Relaxed structures: CaPbTi2O6

Hydrostatic pressure was applied to CaPbTi2O6. The atoms and the lattice relaxed at each pressure.

CaPbTi2O6 (P4mm), at 2.5 GPa, relaxed in PBE (VASP):
{"group": "P4mm", "cell": {"a": 3.867, "c": 8.271}, "sites": [["Ca", "1a", 0, 0, 0.9559], ["O", "1b", 0.5, 0.5, 0.0146], ["O", "1b", 0.5, 0.5, 0.5212], ["O", "2c", 0, 0.5, 0.2643], ["O", "2c", 0, 0.5, 0.7815], ["Pb", "1a", 0, 0, 0.4689], ["Ti", "1b", 0.5, 0.5, 0.229], ["Ti", "1b", 0.5, 0.5, 0.7406]]}

CaPbTi2O6 (P4mm), at 5 GPa, relaxed in PBE (VASP):
{"group": "P4mm", "cell": {"a": 3.868, "c": 8.024}, "sites": [["Ca", "1a", 0, 0, 0.9663], ["O", "1b", 0.5, 0.5, 0.0107], ["O", "1b", 0.5, 0.5, 0.5148], ["O", "2c", 0, 0.5, 0.2597], ["O", "2c", 0, 0.5, 0.7789], ["Pb", "1a", 0, 0, 0.4758], ["Ti", "1b", 0.5, 0.5, 0.2334], ["Ti", "1b", 0.5, 0.5, 0.7438]]}

CaPbTi2O6 (P4mm), at 7.5 GPa, relaxed in PBE (VASP):
{"group": "P4mm", "cell": {"a": 3.859, "c": 7.905}, "sites": [["Ca", "1a", 0, 0, 0.9729], ["O", "1b", 0.5, 0.5, 0.0085], ["O", "1b", 0.5, 0.5, 0.5114], ["O", "2c", 0, 0.5, 0.2568], ["O", "2c", 0, 0.5, 0.777], ["Pb", "1a", 0, 0, 0.4803], ["Ti", "1b", 0.5, 0.5, 0.2357], ["Ti", "1b", 0.5, 0.5, 0.7456]]}

CaPbTi2O6 (P4mm), at 10 GPa, relaxed in PBE (VASP):
{"group": "P4mm", "cell": {"a": 3.848, "c": 7.824}, "sites": [["Ca", "1a", 0, 0, 0.9783], ["O", "1b", 0.5, 0.5, 0.0069], ["O", "1b", 0.5, 0.5, 0.5091], ["O", "2c", 0, 0.5, 0.2542], ["O", "2c", 0, 0.5, 0.7754], ["Pb", "1a", 0, 0, 0.484], ["Ti", "1b", 0.5, 0.5, 0.2374], ["Ti", "1b", 0.5, 0.5, 0.7471]]}
